Relaxed structures: Al2PAs

In Al2PAs, one Al atom in 18 (next to 3 As and 1 P) was replaced by In, Sn or Hg. All runs used one cell of 36 atoms, in which the atoms and the lattice relaxed.

In substituting for Al (next to 3 As and 1 P) in Al2PAs (P3m1), 1 in 18, relaxed in PBEsol (GPAW):
{"group": "R3m", "cell": {"a": 11.856, "c": 19.467}, "sites": [["Al", "3a", 0, 0, 0.225], ["Al", "3a", 0, 0, 0.5581], ["Al", "9b", 0.2215, 0.4431, 0.7213], ["Al", "9b", 0.2216, 0.4432, 0.3845], ["Al", "9b", 0.2222, 0.4444, 0.0531], ["Al", "18c", 0.0012, 0.3336, 0.225], ["As", "9b", 0.2166, 0.4332, 0.5105], ["As", "9b", 0.2218, 0.4437, 0.8479], ["As", "9b", 0.2222, 0.4444, 0.1801], ["In", "3a", 0, 0, 0.8917], ["P", "3a", 0, 0, 0.0212], ["P", "3a", 0, 0, 0.3477], ["P", "3a", 0, 0, 0.6809], ["P", "18c", 0.0002, 0.3326, 0.0139]]}

Sn substituting for Al (next to 3 As and 1 P) in Al2PAs (P3m1), 1 in 18, relaxed in PBEsol (GPAW):
{"group": "R3m", "cell": {"a": 11.903, "c": 19.343}, "sites": [["Al", "3a", 0, 0, 0.224], ["Al", "3a", 0, 0, 0.5598], ["Al", "9b", 0.2211, 0.4421, 0.7196], ["Al", "9b", 0.2211, 0.4422, 0.3838], ["Al", "9b", 0.2213, 0.1106, 0.3865], ["Al", "18c", 0.0016, 0.3371, 0.8921], ["As", "9b", 0.2136, 0.4273, 0.511], ["As", "9b", 0.2211, 0.1106, 0.5142], ["As", "9b", 0.2221, 0.4441, 0.8469], ["P", "3a", 0, 0, 0.0207], ["P", "3a", 0, 0, 0.3475], ["P", "3a", 0, 0, 0.6833], ["P", "18c", 0.001, 0.3334, 0.0146], ["Sn", "3a", 0, 0, 0.8883]]}

Hg substituting for Al (next to 3 As and 1 P) in Al2PAs (P3m1), 1 in 18, relaxed in PBEsol (GPAW):
{"group": "R3m", "cell": {"a": 11.806, "c": 19.593}, "sites": [["Al", "3a", 0, 0, 0.2251], ["Al", "3a", 0, 0, 0.558], ["Al", "9b", 0.2215, 0.4429, 0.384], ["Al", "9b", 0.2219, 0.4438, 0.7221], ["Al", "9b", 0.222, 0.4441, 0.0527], ["Al", "18c", 0.0013, 0.334, 0.5588], ["As", "9b", 0.2175, 0.4351, 0.5088], ["As", "9b", 0.2215, 0.4429, 0.848], ["As", "9b", 0.2219, 0.4438, 0.1794], ["Hg", "3a", 0, 0, 0.8977], ["P", "3a", 0, 0, 0.0238], ["P", "3a", 0, 0, 0.3473], ["P", "3a", 0, 0, 0.6799], ["P", "18c", 0.0016, 0.3347, 0.6802]]}
